Computed properties of In3Al2As4Sb (Cm)

The starting structure is that of InAs (F-43m), with 1/5 of the As replaced by Sb and 2/5 of the In replaced by Al in one ordered arrangement.

Structure relaxed by PBEsol in the program GPAW. Also run on that structure: the hybrid HSE06+D3(BJ) (VASP). Relaxed separately: the machine-learned potential PET-OMat-S.

Computing times, on virtual CPUs of a shared server
Method | k-points | One run
PBEsol (GPAW) | 6×6×6 | 5.4 min on 8 CPUs
HSE06+D3(BJ) (VASP) | 3×3×3 | not given
PET-OMat-S | n/a | under 1 s on 1 CPU
One run is the wall time to compute the 10-atom cell from scratch, at fixed geometry with those k-points, plus any analysis of its bands, orbitals and charges, which differs between methods.

Spin-orbit coupling is left out of the properties listed below, though the crystal holds Sb.

The crystal is monoclinic (Cm). Its primitive cell in POSCAR format:
In3Al2As4Sb
1.0
0 -4.2535 0
-7.0422 2.1267 -0.0116
-1.9356 2.1267 -9.0388
Al As In Sb
2 4 3 1
Direct
0.6094 0.5682 0.6505
0.794 0.1511 0.4368
0.9979 0.9882 0.0076
0.1915 0.595 0.7881
0.611 0.808 0.414
0.7974 0.3927 0.202
0.1965 0.3472 0.0458
0.397 0.9405 0.8536
0.0028 0.7418 0.2638
0.4025 0.2172 0.5878

At 0 K, PBEsol finds no imaginary vibration at the zone centre.

Band gap (eV): PBEsol gives 0.31, HSE06+D3(BJ) gives 1.17
Formation energy (eV/atom): PBEsol gives −0.235, PET-OMat-S gives −0.267
Volume per atom (Å³): PBEsol gives 27.07, PET-OMat-S gives 28.32
Bulk modulus (GPa): PET-OMat-S gives 52

In PBEsol the gap is direct; the valence edge is mainly As p and Sb p; the conduction edge is mainly As s and In s.